Ta9Mn2Os4 (Cmm2)

The starting structure is that of Ta3Os2 (Cmm2), with the Os on one of its sites replaced by Mn.

VASP relaxed the atoms and the lattice in PBE, with PBE PAW potentials (Mn_pv, Ta_pv, Os), a 520 eV cutoff, Gaussian smearing of 0.1 eV and 3×3×5 k-points along the computed cell's own vectors. The spins are collinear and spin–orbit coupling is left out, so no moment has an orbital part. An atom's moment is the part within a sphere round it, so the atoms' moments needn't add up to the cell's. In a test, such moments on V to Ni lay typically 0.2 to 0.4 μB from measured ordered moments. In a test, a search of spin orders like the one below ended with antiparallel spins for three in four known antiferromagnets, and with parallel ones for seven in eight ferromagnets.

Computing times, on virtual CPUs of a shared Intel Xeon server
Method | k-points | Work | Runs | Total CPU time
PBE (VASP) | 3×3×5 | 1 cell of 30 atoms, relaxed | 6 | 14 h
A total includes any relaxation, mostly from another method's geometry, and further runs for band edges, spin states, other properties or references, whose cells and meshes can differ.

The PBE formation energy is against the pure elements, each relaxed by the same method, and has no fitted corrections. In a test on known compounds, such values lay typically 0.05 eV per atom from measured enthalpies, and over 0.18 in one case of ten. It doesn't show whether the crystal is stable against other compounds.

The crystal is orthorhombic (Cmm2). Its 30-atom cell in JSON:
{"lattice_angstrom": [[6.9321, -6.9437, 0.0], [6.9321, 6.9437, 0.0], [0.0, 0.0, 5.074]], "species": ["Mn", "Mn", "Mn", "Mn", "Ta", "Ta", "Ta", "Ta", "Ta", "Ta", "Ta", "Ta", "Ta", "Ta", "Ta", "Ta", "Ta", "Ta", "Ta", "Ta", "Ta", "Ta", "Os", "Os", "Os", "Os", "Os", "Os", "Os", "Os"], "fractional": [[0.2495, 0.4323, 0.5016], [0.7505, 0.5677, 0.5016], [0.4323, 0.2495, 0.5016], [0.5677, 0.7505, 0.5016], [0.8977, 0.1023, 0.4986], [0.1023, 0.8977, 0.4986], [0.398, 0.398, 0.0076], [0.602, 0.602, 0.0076], [0.9619, 0.3717, 0.4975], [0.0381, 0.6283, 0.4975], [0.4662, 0.1309, 0.9987], [0.5339, 0.8691, 0.9987], [0.3717, 0.9619, 0.4975], [0.6283, 0.0381, 0.4975], [0.1309, 0.4662, 0.9987], [0.8691, 0.5339, 0.9987], [0.1863, 0.1863, 0.2526], [0.8137, 0.8137, 0.2526], [0.3207, 0.6793, 0.2483], [0.6793, 0.3207, 0.2483], [0.8154, 0.8154, 0.7513], [0.1846, 0.1846, 0.7513], [0.5, 0.5, 0.5109], [0.0, 0.0, 0.0016], [0.7405, 0.0688, 0.9971], [0.2595, 0.9312, 0.9971], [0.0688, 0.7405, 0.9971], [0.9312, 0.2595, 0.9971], [0.6799, 0.3201, 0.7457], [0.3201, 0.6799, 0.7457]]}

Spin moments in μB, in the same order of atoms:
PBE: 1.29 1.29 −1.29 −1.29 0.00 0.00 0.00 0.00 −0.04 −0.04 0.08 0.08 0.04 0.04 −0.08 −0.08 0.00 0.00 0.00 0.00 0.00 0.00 0.00 0.00 0.01 0.01 −0.01 −0.01 0.00 0.00

Net spin moment of the 30-atom cell: PBE gives 0.00 μB
Formation energy: PBE gives −0.236 eV/atom
Volume: PBE gives 16.28 Å³ per atom

In PBE the state given has antiparallel spins that cancel, and no gap or one of under 0.1 eV. Its spins started with sizes of 4 μB on Mn. The crystal was first relaxed from a start with parallel spins, and two other patterns of signs were then tried at that geometry. The lower lay 5 meV per atom of Mn below the first state, so it was relaxed in its turn and is the one given. The first had parallel spins, with a net moment of 2.51 μB for this cell. So small a difference leaves the true order open. The relaxation kept the symmetry of the atoms and their starting spins. Any distortions of under 0.02 Å were then averaged out.